Magnetic moments of NiSiSb (Pbca)

The starting structure is that of PtSiSb (Pbca), with Pt replaced by Ni.

VASP relaxed the atoms and the lattice in PBE, with PBE PAW potentials (Si, Ni_pv, Sb), a 520 eV cutoff, Gaussian smearing of 0.1 eV and 4×4×3 k-points along the computed cell's own vectors. The spins are collinear and spin–orbit coupling is left out, so no moment has an orbital part. An atom's moment is the part within a sphere round it, so the atoms' moments needn't add up to the cell's.

Computing times, on virtual CPUs of a shared Intel Xeon server
Method | k-points | Work | Runs | Total CPU time
PBE (VASP) | 4×4×3 | 1 cell of 24 atoms, relaxed | 5 | 4.7 h
A total includes any relaxation, mostly from another method's geometry, and further runs for band edges, spin states, other properties or references, whose cells and meshes can differ.

The PBE formation energy is against the pure elements, each relaxed by the same method, and has no fitted corrections. In a test on known compounds, such values lay typically 0.05 eV per atom from measured enthalpies, and over 0.18 in one case of ten. It doesn't show whether the crystal is stable against other compounds.

The crystal is orthorhombic (Pbca). Its 24-atom cell in JSON:
{"lattice_angstrom": [[6.1347, 0.0, 0.0], [0.0, 6.2145, 0.0], [0.0, 0.0, 10.8281]], "species": ["Si", "Si", "Si", "Si", "Si", "Si", "Si", "Si", "Ni", "Ni", "Ni", "Ni", "Ni", "Ni", "Ni", "Ni", "Sb", "Sb", "Sb", "Sb", "Sb", "Sb", "Sb", "Sb"], "fractional": [[0.8385, 0.2728, 0.9254], [0.3385, 0.2272, 0.0746], [0.1615, 0.7728, 0.5746], [0.6615, 0.7272, 0.4254], [0.1615, 0.7272, 0.0746], [0.6615, 0.7728, 0.9254], [0.8385, 0.2272, 0.4254], [0.3385, 0.2728, 0.5746], [0.5049, 0.1092, 0.8963], [0.0049, 0.3908, 0.1037], [0.4951, 0.6092, 0.6037], [0.9951, 0.8908, 0.3963], [0.4951, 0.8908, 0.1037], [0.9951, 0.6092, 0.8963], [0.5049, 0.3908, 0.3963], [0.0049, 0.1092, 0.6037], [0.1165, 0.9884, 0.8263], [0.6165, 0.5116, 0.1737], [0.8835, 0.4884, 0.6737], [0.3835, 0.0116, 0.3263], [0.8835, 0.0116, 0.1737], [0.3835, 0.4884, 0.8263], [0.1165, 0.5116, 0.3263], [0.6165, 0.9884, 0.6737]]}

Spin moments in μB, in the same order of atoms:
PBE: 0.00 0.00 0.00 0.00 0.00 0.00 0.00 0.00 0.00 0.00 0.00 0.00 0.00 0.00 0.00 0.00 0.00 0.00 0.00 0.00 0.00 0.00 0.00 0.00

Net spin moment of the 24-atom cell: PBE gives 0.00 μB
Formation energy: PBE gives −0.190 eV/atom
Volume: PBE gives 17.20 Å³ per atom

In PBE the state given has no atom with a moment of 0.1 μB or more, and no gap or one of under 0.1 eV. Its spins started with sizes of 1.5 μB on Ni. The crystal was first relaxed from a start with parallel spins, and two other patterns of signs were then tried at that geometry. Both ended with much the same moments as the first. An order that wasn't tried may lie lower. The relaxation kept the symmetry of the atoms and their starting spins. Any distortions of under 0.02 Å were then averaged out.